Relaxed structures: CsK2YI6

One point defect at a time was put into CsK2YI6: Cs-on-K antisite (site 1 of 2); Cs-on-K antisite (site 2 of 2); I vacancy (site 2 of 2). The perfect cell has 30 atoms. Its lattice was held, and the atoms relaxed.

CsK2YI6 (R3), relaxed in HSE06 (VASP):
{"group": "R3", "cell": {"a": 8.806, "c": 23.392}, "sites": [["Cs", "3a", 0, 0, 0.0001], ["I", "9b", 0.0189, 0.7381, 0.4046], ["I", "9b", 0.0192, 0.2979, 0.5566], ["K", "3a", 0, 0, 0.2873], ["K", "3a", 0, 0, 0.8033], ["Y", "3a", 0, 0, 0.485]]}

CsK2YI6 (R3), relaxed in PBEsol (VASP):
{"group": "R3", "cell": {"a": 8.688, "c": 22.659}, "sites": [["Cs", "3a", 0, 0, 0.0016], ["I", "9b", 0.0239, 0.3002, 0.5587], ["I", "9b", 0.024, 0.7402, 0.4025], ["K", "3a", 0, 0, 0.2851], ["K", "3a", 0, 0, 0.804], ["Y", "3a", 0, 0, 0.485]]}

CsK2YI6 (R3), relaxed in r2SCAN (VASP):
{"group": "R3", "cell": {"a": 8.766, "c": 23.176}, "sites": [["Cs", "3a", 0, 0, 0.9997], ["I", "9b", 0.0526, 0.3683, 0.1093], ["I", "9b", 0.073, 0.6925, 0.2635], ["K", "3a", 0, 0, 0.1944], ["K", "3a", 0, 0, 0.7128], ["Y", "3a", 0, 0, 0.5156]]}

A neutral Cs-on-K antisite (site 1 of 2) in CsK2YI6 (R3), 30-atom cell, relaxed in HSE06 (VASP):
30
Lattice="-8.8063 0 0 4.4031 -7.6265 0 0 0 23.3919" pbc="T T T"
Cs 0 0 0.109
I -3.061 -4.516 1.67
I -6.783 -2.717 1.67
I -3.365 -0.394 1.67
K 0 -5.084 3.201
Y -4.403 -2.542 3.546
I -5.807 -4.659 5.233
I -1.868 -2.699 5.233
I -5.535 -0.268 5.233
K 0 0 6.632
Cs 0 -5.084 7.791
I -3.375 -5.467 9.382
I -7.45 -1.97 9.382
I -2.384 -0.19 9.382
K -4.403 -2.542 10.906
Y 0 0 11.252
I -5.646 -5.403 12.927
I -1.304 -2.188 12.927
I -6.259 -0.036 12.927
K 0 -5.084 14.706
Cs -4.403 -2.542 15.241
I 0.832 -7.315 17.42
I -2.347 -4.69 17.42
I 1.516 -3.249 17.42
Cs 0 0 18.483
Y 0 -5.084 19.322
I -1.467 -7.131 20.984
I 2.506 -5.332 20.984
I -1.039 -2.79 20.984
K -4.403 -2.542 22.278

A neutral Cs-on-K antisite (site 1 of 2) in CsK2YI6 (R3), 30-atom cell, relaxed in PBEsol (VASP):
30
Lattice="-8.6883 0 0 4.3442 -7.5243 0 0 0 22.6589" pbc="T T T"
Cs 0 0 0.446
I -2.856 -4.319 1.408
I -6.656 -2.891 1.408
I -3.52 -0.314 1.408
K 0 -5.016 3.102
Y -4.344 -2.508 3.282
I -5.701 -4.609 5.006
I -1.846 -2.633 5.006
I -5.485 -0.283 5.006
K 0 0 6.377
Cs 0 -5.016 7.493
I -3.346 -5.373 9.026
I -7.324 -1.94 9.026
I -2.363 -0.211 9.026
K -4.344 -2.508 10.572
Y 0 0 10.882
I -5.596 -5.328 12.537
I -1.276 -2.182 12.537
I -6.16 -0.014 12.537
K 0 -5.016 14.37
Cs -4.344 -2.508 14.755
I 0.717 -7.285 17.006
I -2.323 -4.503 17.006
I 1.606 -3.261 17.006
Cs 0 0 17.889
Y 0 -5.016 18.886
I -1.608 -6.946 20.49
I 2.475 -5.444 20.49
I -0.867 -2.659 20.49
K -4.344 -2.508 21.307

A neutral Cs-on-K antisite (site 1 of 2) in CsK2YI6 (R3), 30-atom cell, relaxed in r2SCAN (VASP):
30
Lattice="-8.7658 0 0 4.3829 -7.5914 0 0 0 23.1762" pbc="T T T"
Cs 0 0 0.408
I -2.864 -4.361 1.479
I -6.727 -2.931 1.479
I -3.557 -0.3 1.479
K 0 -5.061 3.226
Y -4.383 -2.53 3.363
I -5.718 -4.684 5.109
I -1.85 -2.609 5.109
I -5.581 -0.298 5.109
K 0 0 6.577
Cs 0 -5.061 7.654
I -3.392 -5.397 9.258
I -7.361 -1.956 9.258
I -2.396 -0.239 9.258
K -4.383 -2.53 10.875
Y 0 0 11.124
I -1.831 -7.552 12.813
I 3.073 -5.401 12.813
I -1.242 -2.229 12.813
K 0 -5.061 14.72
Cs -4.383 -2.53 15.046
I 0.691 -7.366 17.38
I -2.342 -4.507 17.38
I 1.651 -3.31 17.38
Cs 0 0 18.236
Y 0 -5.061 19.287
I -1.611 -7.021 20.911
I 2.503 -5.476 20.911
I -0.892 -2.685 20.911
K -4.383 -2.53 21.85

A neutral Cs-on-K antisite (site 2 of 2) in CsK2YI6 (R3), 30-atom cell, relaxed in HSE06 (VASP):
30
Lattice="-8.8063 0 0 4.4031 -7.6265 0 0 0 23.3919" pbc="T T T"
I -3.212 -4.629 1.645
I -6.806 -2.53 1.645
I -3.191 -0.467 1.645
K 0 -5.084 3.014
Y -4.403 -2.542 3.518
I -6.05 -4.418 5.225
I -1.955 -3.031 5.225
I -5.204 -0.178 5.225
Cs 0 0 6.464
Cs 0 -5.084 7.941
I -3.336 -5.469 9.573
I -7.472 -2.003 9.573
I -2.402 -0.154 9.573
K -4.403 -2.542 11.097
Y 0 0 11.425
I -5.54 -5.359 13.111
I -1.395 -2.119 13.111
I -6.274 -0.149 13.111
K 0 -5.084 14.513
Cs -4.403 -2.542 15.629
I 1.33 -7.076 17.246
I -2.39 -5.24 17.246
I 1.06 -2.937 17.246
K 0 0 18.745
Y 0 -5.084 19.112
I -1.368 -7.232 20.78
I 2.544 -5.195 20.78
I -1.176 -2.826 20.78
K -4.403 -2.542 22.314
Cs 0 0 23.2

A neutral Cs-on-K antisite (site 2 of 2) in CsK2YI6 (R3), 30-atom cell, relaxed in PBEsol (VASP):
30
Lattice="-8.6883 0 0 4.3442 -7.5243 0 0 0 22.6589" pbc="T T T"
I -3.357 -4.702 1.873
I -6.738 -2.267 1.873
I -2.938 -0.556 1.873
K 0 -5.016 3.061
Y -4.344 -2.508 3.739
I -6.139 -4.224 5.379
I -1.96 -3.205 5.379
I -4.933 -0.095 5.379
Cs 0 0 5.787
Cs 0 -5.016 8.18
I -3.585 -5.306 8.916
I -7.147 -1.766 8.916
I -2.3 -0.452 8.916
K -4.344 -2.508 10.664
Y 0 0 10.781
I -5.524 -5.32 12.521
I -1.319 -2.124 12.521
I -6.189 -0.08 12.521
K 0 -5.016 13.985
Cs -4.344 -2.508 14.989
I 1.325 -6.989 16.628
I -2.371 -5.177 16.628
I 1.046 -2.883 16.628
K 0 0 18.138
Y 0 -5.016 18.481
I -1.317 -7.177 20.13
I 2.529 -5.077 20.13
I -1.212 -2.796 20.13
K -4.344 -2.508 21.876
Cs 0 0 22.419

A neutral Cs-on-K antisite (site 2 of 2) in CsK2YI6 (R3), 30-atom cell, relaxed in r2SCAN (VASP):
30
Lattice="-8.7658 0 0 4.3829 -7.5914 0 0 0 23.1762" pbc="T T T"
I -3.381 -4.754 1.893
I -6.809 -2.287 1.893
I -2.959 -0.551 1.893
K 0 -5.061 3.105
Y -4.383 -2.53 3.782
I -6.2 -4.254 5.448
I -1.982 -3.242 5.448
I -4.967 -0.095 5.448
Cs 0 0 5.929
Cs 0 -5.061 8.358
I -3.638 -5.33 9.162
I -7.179 -1.776 9.162
I -2.331 -0.486 9.162
K -4.383 -2.53 10.975
Y 0 0 11.032
I -5.633 -5.386 12.796
I -1.285 -2.186 12.796
I -6.231 -0.02 12.796
K 0 -5.061 14.368
Cs -4.383 -2.53 15.309
I 1.354 -7.058 17.036
I -2.407 -5.235 17.036
I 1.053 -2.89 17.036
K 0 0 18.605
Y 0 -5.061 18.901
I -1.294 -7.265 20.581
I 2.555 -5.08 20.581
I -1.262 -2.839 20.581
K -4.383 -2.53 22.385
Cs 0 0 22.894
